Computed properties of Sc3RuCu2 (P4/mmm)

This crystal was modelled from Sc3RuPt2 (P4/mmm) by replacing Pt by Cu.

Structure relaxed by r2SCAN in our DFT code. Relaxed separately: PBEsol (our DFT code).

Computing times, on virtual CPUs of a shared AMD EPYC server
Method | k-points | One run
r2SCAN (our DFT code) | 11×11×4 | 34 s on 1 CPU
PBEsol (our DFT code) | 11×11×4 | 22 s on 1 CPU
SCAN (GPAW) | 11×11×4 | not given
HSE06 (our DFT code) | 9×9×3 | 23 s on 4 CPUs
PBEsol+DMFT (w2dynamics) | 12×12×4 | not given
One run is the wall time to compute the 6-atom cell from scratch, at fixed geometry with those k-points, plus any analysis of its bands, orbitals and charges, which differs between methods. DMFT's k-points and times are for primitive cells, which can have fewer atoms, and one run covers its bands and all the iterations of its loop.

The plasma energy is the unscreened one, from the bands' slopes on the Fermi surface, which was sampled on a fine grid of its own, and not on the k-mesh. It is not the plasmon's energy, which is shifted by transitions between bands. Among metals that have been measured, Drude fits to optical data mostly come within 10% of such values for simple and noble metals. They are up to about 40% lower for transition metals and their compounds, and lower still for strongly correlated ones. The mean over directions is a root mean square. The resistivity is only the part that phonons cause in a perfect, ordered crystal, by the Boltzmann equation with harmonic phonons and no thermal expansion. In tests, half of 74 compounds measured 1.1 to 2 times r2SCAN's value, or 1.2 to 2.1 times PBEsol's, in part from their defects. A quarter measured more, carbides often several times as much, and a few about a third less than was computed. The mean over directions is the inverse of the mean conductivity, and is near a polycrystal's value.

data_Sc3RuCu2
_symmetry_space_group_name_H-M 'P4/mmm'
_symmetry_Int_Tables_number 123
_cell_length_a 3.223
_cell_length_b 3.223
_cell_length_c 9.692
_cell_angle_alpha 90
_cell_angle_beta 90
_cell_angle_gamma 90
loop_
_atom_site_label
_atom_site_fract_x
_atom_site_fract_y
_atom_site_fract_z
Sc1 0 0 0
Sc2 0 0 0.3411
Ru1 0.5 0.5 0.5
Cu1 0.5 0.5 0.1682

Method | Formation energy (eV/atom) | Volume per atom (Å³) | Resistivity from phonons at 300 K (mean over directions), in μΩ cm | Drude plasma energy (mean over directions), in eV
r2SCAN | −0.438 | 16.78 | 14.7 | 5.34
PBEsol | −0.397 | 16.35 | 14.3 | 5.12

It has no band gap in r2SCAN. It has none in HSE06 either. VdW-DF2 in the program VASP disagrees on the volume per atom, giving 18.05 Å³. Dynamical mean-field theory (PBEsol+DMFT in w2dynamics; U = 4.7 eV and J = 0.62 eV on Ru d) describes the paramagnet at 600 K. Such results depend on U and J. The paramagnet is a Fermi liquid. It has a mass enhancement of 1.0 and no large unscreened d moment.

At 0 K, r2SCAN finds no imaginary vibration in a supercell of 192 atoms.